Relaxed structures: Pb4SnSe5

Films of Pb4SnSe5 with (100) faces were cut to different thicknesses. Each has the bulk's composition, and bare surfaces. Indices refer to the conventional cell of the ordered crystal (Immm). On the cubic axes of the simpler crystal in which Sn and Pb aren't told apart, (100) is of the type {110}. The in-plane lattice was held at the bulk's, and all atoms relaxed.

Pb4SnSe5 (Immm), relaxed in PBEsol (VASP):
{"group": "Immm", "cell": {"a": 4.292, "b": 6.073, "c": 21.473}, "sites": [["Pb", "4i", 0, 0, 0.1985], ["Pb", "4i", 0, 0, 0.4], ["Se", "2d", 0, 0.5, 0], ["Se", "4j", 0, 0.5, 0.2011], ["Se", "4j", 0, 0.5, 0.4034], ["Sn", "2a", 0, 0, 0]]}

The (100) surface of Pb4SnSe5 (Immm), 4.3 Å film, relaxed in r2SCAN (VASP):
20
Lattice="21.747 0 0 0 6.1504 0 0 0 15.1459" pbc="T T F"
Pb 2.165 3.075 6.516
Pb 19.582 3.075 6.516
Pb 6.583 3.075 6.556
Sn 10.873 3.075 6.605
Pb 15.164 3.075 6.556
Se 2.083 0 6.774
Se 6.51 0 6.83
Se 10.873 0 6.823
Se 15.237 0 6.83
Se 19.664 0 6.774
Se 0 3.075 8.323
Se 4.364 3.075 8.316
Se 17.383 3.075 8.316
Se 8.791 3.075 8.372
Se 12.956 3.075 8.372
Sn 0 0 8.541
Pb 4.291 0 8.59
Pb 8.709 0 8.63
Pb 13.038 0 8.63
Pb 17.456 0 8.59

The (100) surface of Pb4SnSe5 (Immm), 4.3 Å film, relaxed in PBEsol (VASP):
20
Lattice="21.4727 0 0 0 6.0729 0 0 0 15.1459" pbc="T T F"
Pb 2.134 3.036 6.565
Pb 6.502 3.036 6.581
Sn 10.736 3.036 6.621
Pb 14.971 3.036 6.581
Pb 19.339 3.036 6.565
Se 2.058 0 6.742
Se 19.414 0 6.742
Se 6.419 0 6.789
Se 10.736 0 6.758
Se 15.054 0 6.789
Se 0 3.036 8.388
Se 4.318 3.036 8.357
Se 8.678 3.036 8.404
Se 12.795 3.036 8.404
Se 17.155 3.036 8.357
Sn 0 0 8.525
Pb 4.235 0 8.565
Pb 8.602 0 8.581
Pb 12.87 0 8.581
Pb 17.238 0 8.565

The (100) surface of Pb4SnSe5 (Immm), 6.4 Å film, relaxed in r2SCAN (VASP):
30
Lattice="21.747 0 0 0 6.1504 0 0 0 17.2918" pbc="T T F"
Se 6.536 0 6.493
Se 15.211 0 6.493
Pb 6.724 3.075 6.51
Pb 15.023 3.075 6.51
Se 10.873 0 6.553
Sn 10.873 3.075 6.603
Se 1.924 0 6.725
Se 19.823 0 6.725
Pb 2.351 3.075 6.837
Pb 19.396 3.075 6.837
Sn 0 0 8.646
Pb 4.543 0 8.646
Pb 8.767 0 8.646
Pb 12.98 0 8.646
Pb 17.204 0 8.646
Se 0 3.075 8.646
Se 4.764 3.075 8.646
Se 8.891 3.075 8.646
Se 12.856 3.075 8.646
Se 16.983 3.075 8.646
Pb 2.351 3.075 10.455
Pb 19.396 3.075 10.455
Se 1.924 0 10.566
Se 19.823 0 10.566
Se 10.873 0 10.739
Sn 10.873 3.075 10.688
Se 6.536 0 10.799
Se 15.211 0 10.799
Pb 6.724 3.075 10.782
Pb 15.023 3.075 10.782

The (100) surface of Pb4SnSe5 (Immm), 6.4 Å film, relaxed in PBEsol (VASP):
30
Lattice="21.4727 0 0 0 6.0729 0 0 0 17.2918" pbc="T T F"
Se 6.474 0 6.525
Se 14.999 0 6.525
Pb 6.661 3.036 6.525
Pb 14.812 3.036 6.525
Se 10.736 0 6.556
Sn 10.736 3.036 6.584
Se 1.93 0 6.723
Se 19.543 0 6.723
Pb 2.323 3.036 6.816
Pb 19.15 3.036 6.816
Sn 0 0 8.646
Pb 4.461 0 8.646
Pb 8.653 0 8.646
Pb 12.819 0 8.646
Pb 17.011 0 8.646
Se 0 3.036 8.646
Se 4.656 3.036 8.646
Se 8.767 3.036 8.646
Se 12.706 3.036 8.646
Se 16.816 3.036 8.646
Pb 2.323 3.036 10.476
Pb 19.15 3.036 10.476
Se 1.93 0 10.569
Se 19.543 0 10.569
Se 10.736 0 10.736
Sn 10.736 3.036 10.708
Se 6.474 0 10.766
Se 14.999 0 10.766
Pb 6.661 3.036 10.766
Pb 14.812 3.036 10.766

The (100) surface of Pb4SnSe5 (Immm), 8.6 Å film, relaxed in r2SCAN (VASP):
40
Lattice="21.747 0 0 0 6.1504 0 0 0 19.4377" pbc="T T F"
Pb 2.186 3.075 6.446
Pb 6.568 3.075 6.41
Pb 15.179 3.075 6.41
Pb 19.561 3.075 6.446
Sn 10.873 3.075 6.494
Se 2.095 0 6.585
Se 6.502 0 6.597
Se 10.873 0 6.588
Se 15.245 0 6.597
Se 19.652 0 6.585
Se 8.751 3.075 8.25
Se 12.996 3.075 8.25
Se 0 3.075 8.263
Se 4.387 3.075 8.267
Se 17.36 3.075 8.267
Sn 0 0 8.352
Pb 4.335 0 8.442
Pb 8.715 0 8.44
Pb 13.032 0 8.44
Pb 17.412 0 8.442
Pb 2.158 3.075 10.998
Pb 6.538 3.075 10.996
Pb 15.209 3.075 10.996
Pb 19.589 3.075 10.998
Sn 10.873 3.075 11.086
Se 2.123 0 11.188
Se 6.486 0 11.17
Se 10.873 0 11.174
Se 15.261 0 11.17
Se 19.624 0 11.188
Se 4.372 3.075 12.841
Se 17.375 3.075 12.841
Sn 0 0 12.944
Se 0 3.075 12.85
Se 8.779 3.075 12.853
Se 12.968 3.075 12.853
Pb 4.306 0 13.027
Pb 8.687 0 12.991
Pb 13.06 0 12.991
Pb 17.441 0 13.027

The (100) surface of Pb4SnSe5 (Immm), 8.6 Å film, relaxed in PBEsol (VASP):
40
Lattice="21.4727 0 0 0 6.0729 0 0 0 19.4377" pbc="T T F"
Pb 6.502 3.036 6.533
Pb 14.971 3.036 6.533
Se 2.068 0 6.627
Se 6.425 0 6.61
Se 10.736 0 6.62
Se 15.047 0 6.61
Se 19.405 0 6.627
Pb 2.16 3.036 6.557
Sn 10.736 3.036 6.628
Pb 19.312 3.036 6.557
Sn 0 0 8.429
Se 0 3.036 8.387
Se 4.339 3.036 8.383
Se 8.646 3.036 8.412
Se 12.826 3.036 8.412
Se 17.134 3.036 8.383
Pb 4.285 0 8.476
Pb 8.596 0 8.48
Pb 12.876 0 8.48
Pb 17.187 0 8.476
Se 2.09 0 11.026
Se 19.383 0 11.026
Pb 2.14 3.036 10.957
Pb 6.451 3.036 10.961
Sn 10.736 3.036 11.008
Pb 15.022 3.036 10.961
Pb 19.333 3.036 10.957
Se 6.397 0 11.054
Se 10.736 0 11.051
Se 15.075 0 11.054
Sn 0 0 12.81
Se 0 3.036 12.818
Se 4.311 3.036 12.828
Se 8.669 3.036 12.811
Se 12.804 3.036 12.811
Se 17.162 3.036 12.828
Pb 4.235 0 12.904
Pb 8.576 0 12.881
Pb 12.897 0 12.881
Pb 17.238 0 12.904
